Relaxed structures: CdZnTe2

The amount of Sb in CdZnTe2 was varied, by putting it in place of one Te atom (next to 2 Cd and 2 Zn) in cells of 36, 24 and 12 atoms. In each cell the atoms and the lattice relaxed.

Sb substituting for Te (next to 2 Cd and 2 Zn) in CdZnTe2 (C2), 5.56% Sb, relaxed in r2SCAN:
36
Lattice="6.275 0.0011 -6.2811 -3.1707 -9.5837 -6.3127 -3.1699 9.5851 -6.3152" pbc="T T T"
Zn -0.061 0.104 -15.75
Te -1.556 -1.516 -14.282
Te 1.51 -4.963 -14.16
Te 1.457 1.674 -14.248
Cd -0.054 -3.205 -12.601
Cd -3.184 0.067 -12.619
Zn -0.032 3.14 -12.597
Te -1.598 -4.98 -11.05
Te 1.552 4.648 -11.053
Te 1.599 -7.907 -10.954
Te -4.828 -1.499 -10.951
Te -1.55 1.671 -10.974
Te 1.471 -1.513 -10.943
Cd -3.174 -3.256 -9.472
Cd 3.122 -3.26 -9.45
Zn -0.028 0.099 -9.461
Zn 3.11 3.159 -9.453
Zn -0.027 -6.413 -9.44
Zn -3.159 3.202 -9.438
Cd -0.102 6.323 -9.395
Te -1.665 -7.919 -7.951
Te -1.533 -1.505 -7.971
Te 4.759 -1.512 -7.942
Te 1.484 1.675 -7.943
Sb -1.617 4.57 -7.856
Te 1.548 -4.962 -7.837
Cd -3.095 6.391 -6.368
Zn -3.178 -6.438 -6.327
Cd -0.03 -3.2 -6.297
Cd -3.171 0.082 -6.315
Cd 3.128 0.086 -6.296
Zn -0.057 3.176 -6.322
Te -1.591 -4.978 -4.769
Te -1.523 1.666 -4.656
Te 1.493 -1.502 -4.645
Zn -0.016 0.086 -3.149

Sb substituting for Te (next to 2 Cd and 2 Zn) in CdZnTe2 (C2), 5.56% Sb, relaxed in PBEsol:
36
Lattice="6.2147 0.0012 -6.2222 -3.143 -9.4933 -6.2561 -3.1421 9.4948 -6.2588" pbc="T T T"
Zn -0.065 0.102 -15.604
Te -1.549 -1.509 -14.154
Te 1.442 1.659 -14.118
Te 1.491 -4.913 -14.032
Cd -0.057 -3.172 -12.486
Cd -3.156 0.063 -12.506
Zn -0.033 3.115 -12.48
Te 1.534 4.611 -10.952
Te 1.58 -7.835 -10.855
Te -1.585 -4.93 -10.95
Te -4.784 -1.488 -10.853
Te -1.542 1.655 -10.876
Te 1.457 -1.5 -10.844
Zn -0.028 -6.35 -9.352
Cd -3.147 -3.225 -9.386
Cd 3.09 -3.228 -9.364
Zn -0.032 0.098 -9.375
Zn 3.076 3.135 -9.368
Zn -3.136 3.172 -9.36
Cd -0.104 6.262 -9.311
Te -1.65 -7.848 -7.878
Te -1.524 -1.493 -7.898
Te 4.71 -1.503 -7.866
Te 1.469 1.66 -7.868
Te 1.532 -4.912 -7.764
Sb -1.605 4.526 -7.783
Zn -3.151 -6.377 -6.272
Cd -3.143 0.081 -6.259
Zn -0.053 3.145 -6.26
Cd -3.068 6.334 -6.309
Cd -0.031 -3.167 -6.24
Cd 3.097 0.085 -6.24
Te -1.579 -4.929 -4.727
Te 1.481 -1.491 -4.604
Te -1.51 1.649 -4.615
Zn -0.018 0.081 -3.12

Sb substituting for Te (next to 2 Cd and 2 Zn) in CdZnTe2 (C2), 8.33% Sb, relaxed in r2SCAN:
24
Lattice="6.306 -0.0015 6.3093 -6.2442 -0.0019 6.2476 3.1373 -9.6447 0.018" pbc="T T T"
Te 1.646 -7.971 1.663
Te 1.51 -1.51 1.672
Zn 0.015 -6.46 3.142
Cd 3.166 -3.28 3.144
Zn 3.144 -9.557 3.176
Te -1.601 -7.973 4.636
Te -1.475 -1.546 4.614
Te 4.787 -1.501 4.643
Te 4.654 -7.96 4.661
Te 1.588 -4.994 4.743
Zn -3.142 -6.47 6.238
Cd 6.376 -3.197 6.242
Cd 0.044 -9.585 6.274
Cd 6.3 -9.546 6.313
Zn 3.176 -6.474 6.3
Cd 0.021 -3.238 6.298
Te -1.528 -5.026 7.816
Te 4.767 -4.97 7.842
Te 1.669 -7.962 7.914
Te 1.545 -1.521 7.931
Zn 3.186 -9.546 9.42
Zn 0.068 -6.44 9.448
Cd 3.114 -3.288 9.496
Sb 1.602 -5.05 11.029

Sb substituting for Te (next to 2 Cd and 2 Zn) in CdZnTe2 (C2), 8.33% Sb, relaxed in PBEsol:
24
Lattice="6.2517 -0.002 6.2552 -6.1835 -0.0019 6.187 3.1088 -9.5539 0.02" pbc="T T T"
Te 1.632 -7.898 1.648
Te 1.499 -1.498 1.657
Zn 0.015 -6.394 3.112
Cd 3.138 -3.248 3.117
Zn 3.116 -9.469 3.152
Te -1.581 -7.9 4.595
Te 4.615 -7.885 4.622
Te -1.461 -1.541 4.571
Te 4.742 -1.49 4.604
Te 1.577 -4.944 4.701
Cd 0.05 -9.499 6.215
Zn -3.105 -6.411 6.183
Zn 3.153 -6.409 6.247
Cd 0.027 -3.205 6.241
Cd 6.32 -3.163 6.19
Cd 6.245 -9.455 6.259
Te -1.509 -4.976 7.744
Te 1.656 -7.888 7.841
Te 4.729 -4.917 7.773
Te 1.538 -1.509 7.859
Zn 3.162 -9.457 9.336
Zn 0.069 -6.379 9.357
Cd 3.089 -3.259 9.409
Sb 1.591 -5.004 10.932

Sb substituting for Te (next to 2 Cd and 2 Zn) in CdZnTe2 (C2), 16.7% Sb, relaxed in r2SCAN:
12
Lattice="6.2514 0.0014 0.0674 0.0675 -0.0013 6.2485 3.1236 -9.694 0.0358" pbc="T T T"
Te 4.721 -5.033 1.585
Te 7.897 -8.013 1.718
Te 1.517 -1.522 1.661
Zn 3.152 -9.592 3.162
Zn 6.306 -6.465 3.226
Cd 3.109 -3.299 3.207
Te 4.801 -1.535 4.648
Te 4.67 -8.016 4.666
Sb 7.849 -5.073 4.8
Cd 6.323 -9.597 6.314
Zn 3.164 -6.486 6.261
Cd 6.371 -3.229 6.272

Sb substituting for Te (next to 2 Cd and 2 Zn) in CdZnTe2 (C2), 16.7% Sb, relaxed in PBEsol:
12
Lattice="6.1882 0.0014 0.0657 0.0657 -0.0009 6.1907 3.0919 -9.6103 0.0343" pbc="T T T"
Te 4.673 -4.981 1.568
Te 1.504 -1.51 1.646
Te 7.815 -7.944 1.699
Zn 3.118 -9.51 3.134
Zn 6.236 -6.408 3.186
Cd 3.076 -3.272 3.174
Te 4.624 -7.945 4.623
Te 4.749 -1.528 4.604
Sb 7.767 -5.027 4.755
Zn 3.137 -6.429 6.207
Cd 6.307 -3.197 6.215
Cd 6.259 -9.518 6.251
